Computed properties of SnZrMoSe6 (P3m1)

The starting structure is that of SnSe2 (P-3m1), with 1/3 of the Sn replaced by Mo and 1/3 of the Sn replaced by Zr in one ordered arrangement.

rev-vdW-DF2: plane-wave DFT (VASP), gave the structure

Computing times, on virtual CPUs of a shared server
Method | k-points | One run
rev-vdW-DF2 (VASP) | 9×9×2 | not given
rSCAN (GPAW) | 9×9×2 | 8 min on 2 CPUs
HSE06 (VASP) | 5×5×1 | not given
One run is the wall time to compute the 9-atom cell from scratch, at fixed geometry with those k-points, plus any analysis of its bands, orbitals and charges, which differs between methods.

A machine-learned potential finds that this structure, once disturbed, distorts and gains at least 56 meV per atom. The density of states is a broadened average over interpolated bands, and can be 20% or more from the value at the Fermi level itself.

The crystal is trigonal (P3m1). Its primitive cell in extended XYZ format, in Å:
9
Lattice="3.6728 0 0 -1.8364 3.1808 0 0 0 18.253" pbc="T T T"
Se 1.836 1.06 4.573
Se 0 2.121 1.751
Se 1.836 1.06 10.431
Se 0 2.121 7.613
Se 1.836 1.06 16.678
Se 0 2.121 13.712
Zr 0 0 12.076
Mo 0 0 6.094
Sn 0 0 0.084

Property | rev-vdW-DF2
Formation energy (eV/atom) | −0.642
Volume per atom (Å³) | 23.69
Density of states at E_F (states/eV per atom) | 0.27

It has no band gap in rev-vdW-DF2, and the states at the Fermi level are mainly Mo d and Se p.